Relaxed structures: Ge2SbGaTe5

In Ge2SbGaTe5, every Sb atom was replaced by Sc, In or Bi. Each began in the structure of Ge2SbGaTe5, and the atoms and the lattice relaxed within its symmetry.

Ge2InGaTe5 (P3m1), unstable to distortion according to a learned potential, relaxed in rev-vdW-DF2 (VASP):
{"group": "P3m1", "cell": {"a": 4.196, "c": 16.703}, "sites": [["Ga", "1a", 0, 0, 0.3247], ["Ge", "1b", "1/3", "2/3", 0.8992], ["Ge", "1c", "2/3", "1/3", 0.1092], ["In", "1a", 0, 0, 0.6763], ["Te", "1a", 0, 0, 0.001], ["Te", "1b", "1/3", "2/3", 0.2056], ["Te", "1b", "1/3", "2/3", 0.5826], ["Te", "1c", "2/3", "1/3", 0.4043], ["Te", "1c", "2/3", "1/3", 0.797]]}
